Relaxed structures: La2Rh4NiAs3

In La2Rh4NiAs3, one As atom in 9 (4-fold site) was replaced by Ge or Pb. All runs used one cell of 30 atoms, in which the atoms and the lattice relaxed.

Ge substituting for As (4-fold site) in La2Rh4NiAs3 (C222), 1 in 9, spin-polarized, relaxed in r2SCAN:
{"group": "C222", "cell": {"a": 5.98, "b": 17.939, "c": 10.123}, "sites": [["As", "4g", 0, 0.3335, 0], ["As", "4k", 0.25, 0.25, 0.6381], ["As", "8l", 0.2497, 0.0834, 0.3641], ["Ge", "2a", 0, 0, 0], ["La", "4k", 0.25, 0.25, 0.2391], ["La", "8l", 0.249, 0.0835, 0.7583], ["Ni", "2b", 0, 0.5, 0], ["Ni", "4g", 0, 0.1622, 0], ["Rh", "2c", 0, 0.5, 0.5], ["Rh", "2d", 0, 0, 0.5], ["Rh", "4h", 0, 0.167, 0.5], ["Rh", "4h", 0, 0.333, 0.5], ["Rh", "4k", 0.25, 0.25, 0.8795], ["Rh", "8l", 0.2464, 0.4169, 0.1256]]}

Ge substituting for As (4-fold site) in La2Rh4NiAs3 (C222), 1 in 9, spin-polarized, relaxed in PBEsol (doubtful: it relaxed to a cell whose proportions differ from the given one's by over 8%):
{"group": "C222", "cell": {"a": 5.901, "b": 17.707, "c": 10.125}, "sites": [["As", "4g", 0, 0.3342, 0], ["As", "4k", 0.25, 0.25, 0.6385], ["As", "8l", 0.2495, 0.0836, 0.3655], ["Ge", "2a", 0, 0, 0], ["La", "4k", 0.25, 0.25, 0.2365], ["La", "8l", 0.2488, 0.0835, 0.7598], ["Ni", "2b", 0, 0.5, 0], ["Ni", "4g", 0, 0.1612, 0], ["Rh", "2c", 0, 0.5, 0.5], ["Rh", "2d", 0, 0, 0.5], ["Rh", "4h", 0, 0.1673, 0.5], ["Rh", "4h", 0, 0.3327, 0.5], ["Rh", "4k", 0.25, 0.25, 0.8782], ["Rh", "8l", 0.2455, 0.4172, 0.1296]]}

Pb substituting for As (4-fold site) in La2Rh4NiAs3 (C222), 1 in 9, spin-polarized, relaxed in r2SCAN:
{"group": "C222", "cell": {"a": 5.969, "b": 17.947, "c": 10.32}, "sites": [["As", "4g", 0, 0.332, 0], ["As", "4k", 0.25, 0.25, 0.639], ["As", "8l", 0.2489, 0.084, 0.369], ["La", "4k", 0.25, 0.25, 0.2376], ["La", "8l", 0.2476, 0.4148, 0.7528], ["Ni", "2b", 0, 0.5, 0], ["Ni", "4g", 0, 0.1601, 0], ["Pb", "2a", 0, 0, 0], ["Rh", "2c", 0, 0.5, 0.5], ["Rh", "2d", 0, 0, 0.5], ["Rh", "4h", 0, 0.1678, 0.5], ["Rh", "4h", 0, 0.3322, 0.5], ["Rh", "4k", 0.25, 0.25, 0.8777], ["Rh", "8l", 0.2287, 0.4121, 0.138]]}

Pb substituting for As (4-fold site) in La2Rh4NiAs3 (C222), 1 in 9, spin-polarized, relaxed in PBEsol (doubtful: it relaxed to a cell whose proportions differ from the given one's by over 8%):
{"group": "C222", "cell": {"a": 5.874, "b": 17.646, "c": 10.382}, "sites": [["As", "4g", 0, 0.3338, 0], ["As", "4k", 0.25, 0.25, 0.639], ["As", "8l", 0.2486, 0.0841, 0.3706], ["La", "4k", 0.25, 0.25, 0.2349], ["La", "8l", 0.2486, 0.4156, 0.7538], ["Ni", "2b", 0, 0.5, 0], ["Ni", "4g", 0, 0.1608, 0], ["Pb", "2a", 0, 0, 0], ["Rh", "2c", 0, 0.5, 0.5], ["Rh", "2d", 0, 0, 0.5], ["Rh", "4h", 0, 0.1683, 0.5], ["Rh", "4h", 0, 0.332, 0.5], ["Rh", "4k", 0.25, 0.25, 0.8757], ["Rh", "8l", 0.2298, 0.4119, 0.1428]]}
